MnFe2PtPd8 (Pmm2)

This crystal was modelled from MnFe2PtNi8 (Pmm2; itself made from Ni3Fe by substitution) by replacing Ni by Pd.

How was it computed?
The geometry is from PBEsol (our DFT code, 420 eV cutoff) under symmetry constraints. Single-point runs followed with r2SCAN (our DFT code). Values from the machine-learned potential PET-OMat-S follow a separate relaxation.

Computing times, on virtual CPUs of a shared Intel Xeon (Granite Rapids) server
Method | k-points | One run
PBEsol (our DFT code) | 9×9×3 | 97 s on 12 CPUs
r2SCAN (our DFT code) | 9×9×3 | 3.3 min on 6 CPUs
PET-OMat-S | n/a | under 1 s on 1 CPU
One run is the wall time to compute the 12-atom cell from scratch, at fixed geometry with those k-points, plus any analysis of its bands, orbitals and charges, which differs between methods.

The formation energy's elemental references include antiferromagnetic fcc Mn. Bulk MnFe2PtPd8 was computed with parallel spins. At its relaxed geometry under PBEsol, the lower of two antiparallel starts ends within 15 meV per magnetic atom, so the true order is left open.

What does the calculation predict?
Property | Method and value
Formation energy (eV/atom) | PBEsol gives −0.136, PET-OMat-S gives −0.174
Spin moment per atom (μB) | PBEsol gives 1.11, r2SCAN gives 1.15
Volume per atom (Å³) | PBEsol gives 14.14, PET-OMat-S gives 14.83
Bulk modulus (GPa) | PET-OMat-S gives 152

It has no band gap in PBEsol, and the states at the Fermi level are mainly Pd d and Fe d. Local-orbital PBE in the program CP2K has no result, as it didn't converge within the allowed steps.

What is known of its stability?
At 0 K, PET-OMat-S finds no imaginary vibration in a supercell of 48 atoms.

Where are the atoms?
The crystal is orthorhombic (Pmm2). Its primitive cell in extended XYZ format, in Å:
12
Lattice="3.8413 0 0 0 3.8378 0 0 0 11.5094" pbc="T T T"
Mn 0 0 7.67
Fe 0 0 11.504
Fe 0 0 3.844
Pd 0 1.919 1.92
Pd 1.921 1.919 0.025
Pd 1.921 0 1.924
Pd 0 1.919 5.718
Pd 1.921 1.919 3.819
Pd 1.921 0 5.713
Pd 1.921 1.919 7.667
Pd 1.921 0 9.624
Pt 0 1.919 9.629